Orthorhombic Co9Pd from first principles

Co9Pd was modelled from Co9Cu (Amm2; itself made from Co by substitution) by replacing Cu by Pd.

Our DFT code relaxed the cell in PBE, with our DFT code's soft PAW datasets, plane waves to 420 eV, Gaussian smearing of 0.1 eV. A copy was also relaxed with the machine-learned potential PET-OMat-S.

Computing times, on virtual CPUs of a shared Intel Xeon (Granite Rapids) server
Method | k-points | One run
PBE (our DFT code) | 9×9×9 | 92 s on 16 CPUs
PET-OMat-S | n/a | under 1 s on 1 CPU
One run is the wall time to compute the 10-atom cell from scratch, at fixed geometry with those k-points, plus any analysis of its bands, orbitals and charges, which differs between methods.

The density of states is a broadened average over interpolated bands, and can be 20% or more from the value at the Fermi level itself. The spins were started parallel, and another order may lie lower.

The crystal is orthorhombic (Amm2). Its primitive cell in extended XYZ format, in Å:
10
Lattice="4.0726 0 0 0 6.3672 2.1928 0 -6.3672 2.1928" pbc="T T T"
Co 2.036 -1.355 3.677
Co 0 -2.59 2.938
Co 2.036 2.546 1.482
Co 0 1.34 0.725
Co 2.036 0 1.363
Co 0 -1.34 0.725
Co 2.036 -2.546 1.482
Co 0 2.59 2.938
Co 2.036 1.355 3.677
Pd 0 0 2.92

Formation energy (eV/atom): PBE gives 0.027, PET-OMat-S gives 0.022
Spin moment per atom (μB): PBE gives 1.52
Volume per atom (Å³): PBE gives 11.37, PET-OMat-S gives 11.32
Bulk modulus (GPa): PET-OMat-S gives 159
Density of states at E_F (states/eV per atom): PBE gives 0.87

It has no band gap in PBE, and the states at the Fermi level are mainly Co d. Local-orbital PBE in the program CP2K has no result, as it didn't converge within the allowed steps.

At 0 K, PET-OMat-S finds no imaginary vibration in a supercell of 80 atoms. In PBE it is unstable against its elements.